Crystal record: Sr2ZrCAs4 (C2/m)

This crystal was derived from Sr2ZrCN4 (C2/m; itself made from SrZrN2 by substitution) by replacing N by As.

Structure relaxed by PBE in the program VASP. Relaxed separately: the machine-learned potential PET-MAD-S 1.6.

Computing times, on virtual CPUs of a shared server
Method | k-points | One run
PBE (VASP) | 12×12×6 | 2.7 min on 16 CPUs
r2SCAN (VASP) | 12×12×6 | 7.5 min on 16 CPUs
PET-MAD-S 1.6 | n/a | under 1 s on 1 CPU
One run is the wall time to compute the 8-atom cell from scratch, at fixed geometry with those k-points, plus any analysis of its bands, orbitals and charges, which differs between methods.

The cell's proportions changed by 48% as it relaxed. A machine-learned potential finds that this structure, once disturbed, distorts and gains at least 316 meV per atom. The density of states is a broadened average over interpolated bands, and can be 20% or more from the value at the Fermi level itself. The formation energy's elemental references include diamond-cubic C.

The crystal is monoclinic (C2/m). Its primitive cell in JSON:
{"lattice_angstrom": [[5.4649, -1.8711, -0.5454], [5.4649, 1.8711, -0.5454], [-1.4793, 0.0, 8.648]], "species": ["C", "As", "As", "As", "As", "Sr", "Sr", "Zr"], "fractional": [[0.0, 0.0, 0.5], [0.8412, 0.8412, 0.0816], [0.1588, 0.1588, 0.9184], [0.4499, 0.4499, 0.6688], [0.5501, 0.5501, 0.3312], [0.7206, 0.7206, 0.6775], [0.2794, 0.2794, 0.3225], [0.5, 0.5, 0.0]]}

Formation energy (eV/atom): PBE gives −0.105, PET-MAD-S 1.6 gives −0.197
Volume per atom (Å³): PBE gives 21.73, PET-MAD-S 1.6 gives 21.73
Bulk modulus (GPa): PET-MAD-S 1.6 gives 57
Density of states at E_F (states/eV per atom): PBE gives 0.51

It has no band gap in PBE, and the states at the Fermi level are mainly As p and Zr d.

At 0 K, PET-MAD-S 1.6 finds it unstable, with imaginary vibration at the zone centre (down to 370i cm⁻¹).